Relaxed structures: Mg2CdZnSe4

Biaxial strain was applied to Mg2CdZnSe4 in the (110) plane. Positive strain is tensile. The atoms and the rest of the lattice relaxed, so that the only stress is the imposed one.

Mg2CdZnSe4 (P4/mmm), -0.75% biaxial strain in the (110) plane, relaxed in r2SCAN:
{"group": "Cmmm", "cell": {"a": 7.723, "b": 7.821, "c": 5.469}, "sites": [["Cd", "2b", 0, 0.5, 0], ["Mg", "4f", 0.25, 0.25, 0.5], ["Se", "2c", 0, 0.5, 0.5], ["Se", "2d", 0, 0, 0.5], ["Se", "4e", 0.25, 0.25, 0], ["Zn", "2a", 0, 0, 0]]}

Mg2CdZnSe4 (P4/mmm), -0.75% biaxial strain in the (110) plane, relaxed in PBEsol:
{"group": "Cmmm", "cell": {"a": 7.668, "b": 7.769, "c": 5.432}, "sites": [["Cd", "2b", 0, 0.5, 0], ["Mg", "4f", 0.25, 0.25, 0.5], ["Se", "2c", 0, 0.5, 0.5], ["Se", "2d", 0, 0, 0.5], ["Se", "4e", 0.25, 0.25, 0], ["Zn", "2a", 0, 0, 0]]}

Mg2CdZnSe4 (P4/mmm), -1.5% biaxial strain in the (110) plane, relaxed in r2SCAN:
{"group": "Cmmm", "cell": {"a": 7.664, "b": 7.863, "c": 5.428}, "sites": [["Cd", "2b", 0, 0.5, 0], ["Mg", "4f", 0.25, 0.25, 0.5], ["Se", "2c", 0, 0.5, 0.5], ["Se", "2d", 0, 0, 0.5], ["Se", "4e", 0.25, 0.25, 0], ["Zn", "2a", 0, 0, 0]]}

Mg2CdZnSe4 (P4/mmm), -1.5% biaxial strain in the (110) plane, relaxed in PBEsol:
{"group": "Cmmm", "cell": {"a": 7.61, "b": 7.814, "c": 5.391}, "sites": [["Cd", "2b", 0, 0.5, 0], ["Mg", "4f", 0.25, 0.25, 0.5], ["Se", "2c", 0, 0.5, 0.5], ["Se", "2d", 0, 0, 0.5], ["Se", "4e", 0.25, 0.25, 0], ["Zn", "2a", 0, 0, 0]]}

Mg2CdZnSe4 (P4/mmm), -2.25% biaxial strain in the (110) plane, relaxed in r2SCAN:
{"group": "Cmmm", "cell": {"a": 7.606, "b": 7.907, "c": 5.386}, "sites": [["Cd", "2b", 0, 0.5, 0], ["Mg", "4f", 0.25, 0.25, 0.5], ["Se", "2c", 0, 0.5, 0.5], ["Se", "2d", 0, 0, 0.5], ["Se", "4e", 0.25, 0.25, 0], ["Zn", "2a", 0, 0, 0]]}

Mg2CdZnSe4 (P4/mmm), -2.25% biaxial strain in the (110) plane, relaxed in PBEsol:
{"group": "Cmmm", "cell": {"a": 7.552, "b": 7.861, "c": 5.35}, "sites": [["Cd", "2b", 0, 0.5, 0], ["Mg", "4f", 0.25, 0.25, 0.5], ["Se", "2c", 0, 0.5, 0.5], ["Se", "2d", 0, 0, 0.5], ["Se", "4e", 0.25, 0.25, 0], ["Zn", "2a", 0, 0, 0]]}

Mg2CdZnSe4 (P4/mmm), -2.25% biaxial strain in the (110) plane, other dimensions held, relaxed in r2SCAN:
{"group": "Cmmm", "cell": {"a": 7.606, "b": 7.781, "c": 5.386}, "sites": [["Cd", "2b", 0, 0.5, 0], ["Mg", "4f", 0.25, 0.25, 0.5], ["Se", "2c", 0, 0.5, 0.5], ["Se", "2d", 0, 0, 0.5], ["Se", "4e", 0.25, 0.25, 0], ["Zn", "2a", 0, 0, 0]]}

Mg2CdZnSe4 (P4/mmm), -2.25% biaxial strain in the (110) plane, other dimensions held, relaxed in PBEsol:
{"group": "Cmmm", "cell": {"a": 7.552, "b": 7.726, "c": 5.35}, "sites": [["Cd", "2b", 0, 0.5, 0], ["Mg", "4f", 0.25, 0.25, 0.5], ["Se", "2c", 0, 0.5, 0.5], ["Se", "2d", 0, 0, 0.5], ["Se", "4e", 0.25, 0.25, 0], ["Zn", "2a", 0, 0, 0]]}
